Relaxed structures: Nb2Pd3

In Nb2Pd3, every Pd atom was replaced by Cu or Au. Each began in the structure of Nb2Pd3, and the atoms and the lattice relaxed within its symmetry.

Nb2Pd3 (Immm), relaxed in vdW-DF2 (VASP):
{"group": "Immm", "cell": {"a": 2.896, "b": 4.109, "c": 14.656}, "sites": [["Nb", "4i", 0, 0, 0.395], ["Pd", "2a", 0, 0, 0], ["Pd", "4i", 0, 0, 0.1986]]}

Nb2Pd3 (Immm), relaxed in HSEsol (our DFT code):
{"group": "Immm", "cell": {"a": 2.756, "b": 3.956, "c": 14.073}, "sites": [["Nb", "4i", 0, 0, 0.394], ["Pd", "2a", 0, 0, 0], ["Pd", "4i", 0, 0, 0.1995]]}

Nb2Cu3 (Immm), relaxed in PBEsol (our DFT code):
{"group": "Immm", "cell": {"a": 2.669, "b": 3.804, "c": 13.701}, "sites": [["Cu", "2a", 0, 0, 0], ["Cu", "4i", 0, 0, 0.2055], ["Nb", "4i", 0, 0, 0.3978]]}

Nb2Cu3 (Immm), relaxed in vdW-DF2 (VASP):
{"group": "Immm", "cell": {"a": 2.832, "b": 3.94, "c": 14.054}, "sites": [["Cu", "2a", 0, 0, 0], ["Cu", "4i", 0, 0, 0.2037], ["Nb", "4i", 0, 0, 0.3998]]}

Nb2Cu3 (Immm), relaxed in r2SCAN+SOC (our DFT code):
{"group": "Immm", "cell": {"a": 2.703, "b": 3.82, "c": 13.736}, "sites": [["Cu", "2a", 0, 0, 0], ["Cu", "4i", 0, 0, 0.2056], ["Nb", "4i", 0, 0, 0.398]]}

Nb2Cu3 (Immm), relaxed in HSEsol (our DFT code):
{"group": "Immm", "cell": {"a": 2.65, "b": 3.793, "c": 13.832}, "sites": [["Cu", "2a", 0, 0, 0], ["Cu", "4i", 0, 0, 0.2062], ["Nb", "4i", 0, 0, 0.3975]]}

Nb2Au3 (Immm), relaxed in PBEsol (our DFT code):
{"group": "Immm", "cell": {"a": 2.887, "b": 4.111, "c": 14.28}, "sites": [["Au", "2a", 0, 0, 0], ["Au", "4i", 0, 0, 0.1989], ["Nb", "4i", 0, 0, 0.4009]]}

Nb2Au3 (Immm), relaxed in vdW-DF2 (VASP):
{"group": "Immm", "cell": {"a": 3.055, "b": 4.248, "c": 14.94}, "sites": [["Au", "2a", 0, 0, 0], ["Au", "4i", 0, 0, 0.1976], ["Nb", "4i", 0, 0, 0.4037]]}

Nb2Au3 (Immm), relaxed in r2SCAN+SOC (our DFT code):
{"group": "Immm", "cell": {"a": 2.92, "b": 4.134, "c": 14.311}, "sites": [["Au", "2a", 0, 0, 0], ["Au", "4i", 0, 0, 0.1989], ["Nb", "4i", 0, 0, 0.4013]]}

Nb2Au3 (Immm), relaxed in HSE06 (our DFT code):
{"group": "Immm", "cell": {"a": 2.903, "b": 4.166, "c": 14.285}, "sites": [["Au", "2a", 0, 0, 0], ["Au", "4i", 0, 0, 0.199], ["Nb", "4i", 0, 0, 0.4028]]}

Nb2Au3 (Immm), relaxed in HSEsol (our DFT code):
{"group": "Immm", "cell": {"a": 2.874, "b": 4.133, "c": 14.176}, "sites": [["Au", "2a", 0, 0, 0], ["Au", "4i", 0, 0, 0.1991], ["Nb", "4i", 0, 0, 0.4022]]}

Nb2Cu3 (Immm), held on the lattice of Nb2Pd3, relaxed in r2SCAN (our DFT code):
{"group": "Immm", "cell": {"a": 2.791, "b": 3.997, "c": 14.209}, "sites": [["Cu", "2a", 0, 0, 0], ["Cu", "4i", 0, 0, 0.205], ["Nb", "4i", 0, 0, 0.3996]]}

Nb2Cu3 (Immm), held on the lattice of Nb2Pd3, relaxed in PBEsol (our DFT code):
{"group": "Immm", "cell": {"a": 2.773, "b": 3.976, "c": 14.071}, "sites": [["Cu", "2a", 0, 0, 0], ["Cu", "4i", 0, 0, 0.2044], ["Nb", "4i", 0, 0, 0.3992]]}

Nb2Cu3 (Immm), held on the lattice of Nb2Pd3, relaxed in vdW-DF2 (VASP):
{"group": "Immm", "cell": {"a": 2.896, "b": 4.108, "c": 14.659}, "sites": [["Cu", "2a", 0, 0, 0], ["Cu", "4i", 0, 0, 0.2028], ["Nb", "4i", 0, 0, 0.4025]]}

Nb2Cu3 (Immm), held on the lattice of Nb2Pd3, relaxed in r2SCAN+SOC (our DFT code):
{"group": "Immm", "cell": {"a": 2.791, "b": 3.998, "c": 14.209}, "sites": [["Cu", "2a", 0, 0, 0], ["Cu", "4i", 0, 0, 0.205], ["Nb", "4i", 0, 0, 0.3995]]}

Nb2Cu3 (Immm), held on the lattice of Nb2Pd3, relaxed in HSEsol (our DFT code):
{"group": "Immm", "cell": {"a": 2.756, "b": 3.956, "c": 14.072}, "sites": [["Cu", "2a", 0, 0, 0], ["Cu", "4i", 0, 0, 0.2048], ["Nb", "4i", 0, 0, 0.3995]]}
